Monoclinic Fe3Pd2Pt2Ni2 from first principles

Fe3Pd2Pt2Ni2 was derived from Fe3Pt4Ni2 (C2/m) by replacing 50% of the Pt by Pd in an ordered pattern.

How was it computed?
Structure relaxed by r2SCAN in the program VASP. Relaxed separately: PBEsol (VASP) and the machine-learned potential SevenNet-0.

Computing times, on virtual CPUs of a shared AMD EPYC server
Method | k-points | One run
r2SCAN (VASP) | 9×9×4 | not given
PBEsol (VASP) | 9×9×4 | not given
OFR2 (VASP) | 9×9×4 | not given
SevenNet-0 | n/a | under 1 s on 1 CPU
PBEsol+DMFT (w2dynamics) | 10×10×4 | 29 min on 16 CPUs
One run is the wall time to compute the 9-atom cell from scratch, at fixed geometry with those k-points, plus any analysis of its bands, orbitals and charges, which differs between methods. DMFT's k-points and times are for primitive cells, which can have fewer atoms, and one run covers its bands and all the iterations of its loop.

r2SCAN tends to overstate a metal's moments. The density of states is a broadened average over interpolated bands, and can be 20% or more from the value at the Fermi level itself. The spins were started parallel, and another order may lie lower.

What does the calculation predict?
Property | r2SCAN | PBEsol | SevenNet-0
Formation energy (eV/atom) | −0.192 | −0.104 | −0.118
Spin moment per atom (μB) | 1.38 | 1.26 | n/a
Volume per atom (Å³) | 13.30 | 12.86 | 13.25
Bulk modulus (GPa) | n/a | n/a | 174
Density of states within 0.4 eV of E_F (states/eV per atom) | 0.67 | 0.94 | n/a

It has no band gap in r2SCAN, and the states at the Fermi level are mainly Ni d and Fe d. Dynamical mean-field theory (PBEsol+DMFT in w2dynamics; U = 6.6 eV and J = 0.82 eV on Fe d; U = 8.5 eV and J = 0.93 eV on Ni d; U = 5.1 eV and J = 0.7 eV on Pd d) describes the paramagnet at 600 K. Such results depend on U and J. The paramagnet is a bad metal, in which d electrons of Fe scatter too strongly to form quasiparticles, so it has no mass enhancement. It has unscreened d moments of up to 2.8 μB.

What is known of its stability?
At 0 K, SevenNet-0 finds it unstable, with imaginary vibration in a supercell of 36 atoms (down to 25i cm⁻¹). Its r2SCAN energy of mixing from Fe3Pt4Ni2 and Fe3Pd4Ni2 in the C2/m structure is −8 meV/atom.

Where are the atoms?
The crystal is monoclinic (Cm). Its primitive cell in POSCAR format:
Fe3Pd2Pt2Ni2
1.0
4.1376 -1.9114 -0.0037
4.1376 1.9114 -0.0037
-2.3152 0 7.5685
Fe Ni Pt Pd
3 2 2 2
Direct
0.9998 0.9998 0.9995
0.3346 0.3346 0.4406
0.6639 0.6639 0.5596
0.3222 0.3222 0.7652
0.6794 0.6794 0.2347
0.0133 0.0133 0.3348
0.6639 0.6639 0.8898
0.9871 0.9871 0.6656
0.3359 0.3359 0.1102